Crystal record: MgSc2HfO6 (Imm2)

This crystal was derived from BaSc2TiO6 (Pmn21; itself made from GdScO3 by substitution) by replacing Ba by Mg, then replacing Ti by Hf.

Method
r2SCAN: meta-GGA DFT (VASP), gave the structure
PBEsol: plane-wave DFT (VASP), relaxed for itself
SevenNet-l3i5+D3(BJ): machine-learned potential, relaxed for itself

Computing times, on virtual CPUs of a shared server
Method | k-points | One run
r2SCAN (VASP) | 6×6×6 | not given
r2SCAN (GPAW) | 6×6×6 | 11 min on 8 CPUs
PBEsol (VASP) | 6×6×6 | not given
LAK (VASP) | 6×6×6 | not given
SevenNet-l3i5+D3(BJ) | n/a | under 1 s on 1 CPU
One run is the wall time to compute the 10-atom cell from scratch, at fixed geometry with those k-points, plus any analysis of its bands, orbitals and charges, which differs between methods.

A machine-learned potential finds that this structure, once disturbed, distorts and gains at least 48 meV per atom.

Structure
data_MgSc2HfO6
_symmetry_space_group_name_H-M 'Imm2'
_symmetry_Int_Tables_number 44
_cell_length_a 5.608
_cell_length_b 8.291
_cell_length_c 5.135
_cell_angle_alpha 90
_cell_angle_beta 90
_cell_angle_gamma 90
loop_
_atom_site_label
_atom_site_fract_x
_atom_site_fract_y
_atom_site_fract_z
O1 0.2425 0.1559 0.4959
O2 0 0 0.9456
O3 0.5 0 0.0784
Sc1 0 0.2682 0.7397
Hf1 0 0 0.3207
Mg1 0 0.5 0.1924

Properties
Band gap (eV): r2SCAN gives 3.58, PBEsol gives 3.01
Formation energy (eV/atom): r2SCAN gives −3.531, PBEsol gives −3.312, SevenNet-l3i5+D3(BJ) gives −3.282
Volume per atom (Å³): r2SCAN gives 11.94, PBEsol gives 11.79, SevenNet-l3i5+D3(BJ) gives 11.93
Harmonic-mean electron mass (m_e): r2SCAN gives 0.948, PBEsol gives 0.789
Harmonic-mean hole mass (m_e): PBEsol gives 1.35

In r2SCAN the gap is direct; the valence edge is mainly O p; the conduction edge is mainly Sc d and Hf d.

Stability
At 0 K, SevenNet-l3i5+D3(BJ) finds it unstable, with imaginary vibration at the zone centre (down to 146i cm⁻¹).